Computed properties of LaAgPt2In2 (Cccm)

LaAgPt2In2 was built from LaAg3Al2 (P6/mmm) by replacing 66.7% of the Ag by Pt in an ordered pattern, then replacing Al by In.

The DFT code relaxed the cell in r2SCAN, with the DFT code's soft PAW datasets, plane waves to 500 eV, Gaussian smearing of 0.1 eV. A copy was also relaxed with PBEsol and the machine-learned potential PET-OMAD-S.

Computing times, on virtual CPUs of a shared AMD EPYC server
Method | k-points | One run
r2SCAN | 6×6×4 | 87 s on 1 CPU
PBEsol | 6×6×4 | 70 s on 1 CPU
r2SCAN+SOC | 6×6×4 | 2.2 min on 6 CPUs
PET-OMAD-S | n/a | under 1 s on 1 CPU
One run is the wall time to compute the 12-atom cell from scratch, at fixed geometry with those k-points, plus any analysis of its bands, orbitals and charges, which differs between methods.

A machine-learned potential finds that this structure, once disturbed, distorts and gains at least 48 meV per atom. The density of states is a broadened average over interpolated bands, and can be 20% or more from the value at the Fermi level itself.

The crystal is orthorhombic, Cccm (No. 66), with a = 5.869 Å, b = 9.998 Å, c = 8.749 Å. Its sites are In 8h (0, 0.336, 1/4); Pt 4d (0, 1/2, 0), 4f (1/4, 3/4, 0); Ag 4e (1/4, 1/4, 0); La 4a (0, 0, 1/4).

Formation energy (eV/atom): r2SCAN gives −0.585, PBEsol gives −0.501, PET-OMAD-S gives −0.518
Volume per atom (Å³): r2SCAN gives 21.39, PBEsol gives 20.83, PET-OMAD-S gives 20.86
Bulk modulus (GPa): PBEsol gives 118, PET-OMAD-S gives 114
Density of states within 0.4 eV of E_F (states/eV per atom): r2SCAN gives 0.59, PBEsol gives 0.62
Shear modulus (GPa): PBEsol gives 46, PET-OMAD-S gives 42
Debye temperature from elasticity (K): PBEsol gives 242, PET-OMAD-S gives 232
Highest phonon at Γ (cm⁻¹): r2SCAN gives 218, PBEsol gives 225, PET-OMAD-S gives 225

It has no band gap in r2SCAN.

At 0 K, r2SCAN finds it unstable, with imaginary vibration at the zone centre (down to 59i cm⁻¹).